Relaxed structures: Cr2GaC

In Cr2GaC, one Ga atom in 8 was replaced by Li, Ni or As. All runs used one cell of 32 atoms, in which the atoms and the lattice relaxed.

Li substituting for Ga in Cr2GaC (P63/mmc), 1 in 8, relaxed in PBEsol:
{"group": "P-6m2", "cell": {"a": 5.641, "c": 12.458}, "sites": [["C", "2h", "1/3", "2/3", 0.2531], ["C", "6n", 0.3336, 0.1668, 0.25], ["Cr", "2g", 0, 0, 0.3349], ["Cr", "2i", "2/3", "1/3", 0.1646], ["Cr", "6n", 0.1697, 0.3395, 0.168], ["Cr", "6n", 0.5013, 0.0026, 0.3366], ["Ga", "1f", "2/3", "1/3", 0.5], ["Ga", "3j", 0.0026, 0.5013, 0], ["Ga", "3k", 0.166, 0.3321, 0.5], ["Li", "1a", 0, 0, 0]]}

Li substituting for Ga in Cr2GaC (P63/mmc), 1 in 8, relaxed in r2SCAN:
{"group": "P-6m2", "cell": {"a": 5.674, "c": 12.486}, "sites": [["C", "2h", "1/3", "2/3", 0.253], ["C", "6n", 0.3335, 0.1668, 0.2501], ["Cr", "2g", 0, 0, 0.3351], ["Cr", "2i", "2/3", "1/3", 0.1648], ["Cr", "6n", 0.1696, 0.3393, 0.1683], ["Cr", "6n", 0.5013, 0.0025, 0.3368], ["Ga", "1f", "2/3", "1/3", 0.5], ["Ga", "3j", 0.0029, 0.5015, 0], ["Ga", "3k", 0.166, 0.3321, 0.5], ["Li", "1a", 0, 0, 0]]}

Ni substituting for Ga in Cr2GaC (P63/mmc), 1 in 8, relaxed in PBEsol:
{"group": "P-6m2", "cell": {"a": 5.623, "c": 12.451}, "sites": [["C", "2h", "1/3", "2/3", 0.2475], ["C", "6n", 0.3338, 0.1669, 0.2509], ["Cr", "2g", 0, 0, 0.3362], ["Cr", "2i", "2/3", "1/3", 0.1662], ["Cr", "6n", 0.0022, 0.5011, 0.3353], ["Cr", "6n", 0.1644, 0.3287, 0.1656], ["Ga", "1f", "2/3", "1/3", 0.5], ["Ga", "3j", 0.501, 0.002, 0], ["Ga", "3k", 0.167, 0.3341, 0.5], ["Ni", "1a", 0, 0, 0]]}

Ni substituting for Ga in Cr2GaC (P63/mmc), 1 in 8, relaxed in r2SCAN:
{"group": "P-6m2", "cell": {"a": 5.655, "c": 12.481}, "sites": [["C", "2h", "1/3", "2/3", 0.2477], ["C", "6n", 0.3338, 0.1669, 0.2508], ["Cr", "2g", 0, 0, 0.3362], ["Cr", "2i", "2/3", "1/3", 0.1663], ["Cr", "6n", 0.0019, 0.5009, 0.3354], ["Cr", "6n", 0.1646, 0.3291, 0.1659], ["Ga", "1f", "2/3", "1/3", 0.5], ["Ga", "3j", 0.5007, 0.0014, 0], ["Ga", "3k", 0.167, 0.334, 0.5], ["Ni", "1a", 0, 0, 0]]}

As substituting for Ga in Cr2GaC (P63/mmc), 1 in 8, spin-polarized, relaxed in PBEsol:
{"group": "P-6m2", "cell": {"a": 5.712, "c": 12.222}, "sites": [["As", "1a", 0, 0, 0], ["C", "2h", "1/3", "2/3", 0.2442], ["C", "6n", 0.334, 0.167, 0.2503], ["Cr", "2g", 0, 0, 0.3351], ["Cr", "2i", "2/3", "1/3", 0.1655], ["Cr", "6n", 0.0045, 0.5023, 0.3326], ["Cr", "6n", 0.1624, 0.3248, 0.1627], ["Ga", "1f", "2/3", "1/3", 0.5], ["Ga", "3j", 0.5021, 0.0041, 0], ["Ga", "3k", 0.1678, 0.3357, 0.5]]}

As substituting for Ga in Cr2GaC (P63/mmc), 1 in 8, spin-polarized, relaxed in r2SCAN (doubtful):
{"group": "P-6m2", "cell": {"a": 5.865, "c": 12.337}, "sites": [["As", "1a", 0, 0, 0], ["C", "2h", "1/3", "2/3", 0.2494], ["C", "6n", 0.3336, 0.1668, 0.2508], ["Cr", "2g", 0, 0, 0.3337], ["Cr", "2i", "2/3", "1/3", 0.1692], ["Cr", "6n", 0.0011, 0.5006, 0.334], ["Cr", "6n", 0.1668, 0.3337, 0.1657], ["Ga", "1f", "2/3", "1/3", 0.5], ["Ga", "3j", 0.5042, 0.0085, 0], ["Ga", "3k", 0.1663, 0.3326, 0.5]]}
